Relaxed structures: SrFeNO2

Biaxial strain was applied to SrFeNO2 in the (001) plane. Positive strain is tensile. The atoms and the rest of the lattice relaxed, so that the only stress is the imposed one.

SrFeNO2 (P4/mmm), -2% biaxial strain in the (001) plane, spin-polarized, relaxed in PBE (VASP):
{"group": "P4/mmm", "cell": {"a": 3.917, "c": 3.634}, "sites": [["Fe", "1d", 0.5, 0.5, 0.5], ["N", "1c", 0.5, 0.5, 0], ["O", "2e", 0, 0.5, 0.5], ["Sr", "1a", 0, 0, 0]]}

SrFeNO2 (P4/mmm), -1% biaxial strain in the (001) plane, spin-polarized, relaxed in PBE (VASP):
{"group": "P4/mmm", "cell": {"a": 3.957, "c": 3.612}, "sites": [["Fe", "1d", 0.5, 0.5, 0.5], ["N", "1c", 0.5, 0.5, 0], ["O", "2e", 0, 0.5, 0.5], ["Sr", "1a", 0, 0, 0]]}

SrFeNO2 (P4/mmm), +1% biaxial strain in the (001) plane, spin-polarized, relaxed in PBE (VASP):
{"group": "P4/mmm", "cell": {"a": 4.037, "c": 3.575}, "sites": [["Fe", "1d", 0.5, 0.5, 0.5], ["N", "1c", 0.5, 0.5, 0], ["O", "2e", 0, 0.5, 0.5], ["Sr", "1a", 0, 0, 0]]}

SrFeNO2 (P4/mmm), +2% biaxial strain in the (001) plane, spin-polarized, relaxed in PBE (VASP):
{"group": "P4/mmm", "cell": {"a": 4.076, "c": 3.558}, "sites": [["Fe", "1d", 0.5, 0.5, 0.5], ["N", "1c", 0.5, 0.5, 0], ["O", "2e", 0, 0.5, 0.5], ["Sr", "1a", 0, 0, 0]]}

SrFeNO2 (P4/mmm), +2% biaxial strain in the (001) plane, other dimensions held, spin-polarized, relaxed in PBE (VASP):
{"group": "P4/mmm", "cell": {"a": 4.076, "c": 3.593}, "sites": [["Fe", "1d", 0.5, 0.5, 0.5], ["N", "1c", 0.5, 0.5, 0], ["O", "2e", 0, 0.5, 0.5], ["Sr", "1a", 0, 0, 0]]}
